Relaxed structures: NbW2MoSe8

Biaxial strain was applied to NbW2MoSe8 in the (010) plane. Positive strain is tensile. Indices refer to the conventional cell of the ordered crystal (Pmm2). The atoms and the rest of the lattice relaxed, so that the only stress is the imposed one.

NbW2MoSe8 (Pmm2), -0.75% biaxial strain in the (010) plane, relaxed in PBE+D3(BJ) (VASP):
{"group": "Pmm2", "cell": {"a": 3.292, "b": 12.674, "c": 5.704}, "sites": [["Mo", "1a", 0, 0, 0.6674], ["Nb", "1d", 0.5, 0.5, 0.825], ["Se", "2g", 0, 0.1321, 0.3336], ["Se", "2g", 0, 0.363, 0.664], ["Se", "2h", 0.5, 0.1321, 0.8331], ["Se", "2h", 0.5, 0.3683, 0.1694], ["W", "1b", 0, 0.5, 0.3416], ["W", "1c", 0.5, 0, 0.1657]]}

NbW2MoSe8 (Pmm2), -1.5% biaxial strain in the (010) plane, relaxed in PBE+D3(BJ) (VASP):
{"group": "Pmm2", "cell": {"a": 3.267, "b": 12.713, "c": 5.661}, "sites": [["Mo", "1a", 0, 0, 0.6674], ["Nb", "1d", 0.5, 0.5, 0.825], ["Se", "2g", 0, 0.1325, 0.3337], ["Se", "2g", 0, 0.3626, 0.6642], ["Se", "2h", 0.5, 0.1325, 0.833], ["Se", "2h", 0.5, 0.368, 0.1692], ["W", "1b", 0, 0.5, 0.3416], ["W", "1c", 0.5, 0, 0.1658]]}

NbW2MoSe8 (Pmm2), -2.25% biaxial strain in the (010) plane, relaxed in PBE+D3(BJ) (VASP):
{"group": "Pmm2", "cell": {"a": 3.243, "b": 12.752, "c": 5.618}, "sites": [["Mo", "1a", 0, 0, 0.6674], ["Nb", "1d", 0.5, 0.5, 0.8252], ["Se", "2g", 0, 0.1328, 0.3338], ["Se", "2g", 0, 0.3623, 0.6642], ["Se", "2h", 0.5, 0.1328, 0.8329], ["Se", "2h", 0.5, 0.3677, 0.1691], ["W", "1b", 0, 0.5, 0.3415], ["W", "1c", 0.5, 0, 0.1658]]}

NbW2MoSe8 (Pmm2), -2.25% biaxial strain in the (010) plane, other dimensions held, relaxed in PBE+D3(BJ) (VASP):
{"group": "Pmm2", "cell": {"a": 3.243, "b": 12.636, "c": 5.618}, "sites": [["Mo", "1a", 0, 0, 0.6674], ["Nb", "1d", 0.5, 0.5, 0.8255], ["Se", "2g", 0, 0.1338, 0.3338], ["Se", "2g", 0, 0.3613, 0.6643], ["Se", "2h", 0.5, 0.1339, 0.8329], ["Se", "2h", 0.5, 0.3666, 0.1691], ["W", "1b", 0, 0.5, 0.3412], ["W", "1c", 0.5, 0, 0.1659]]}
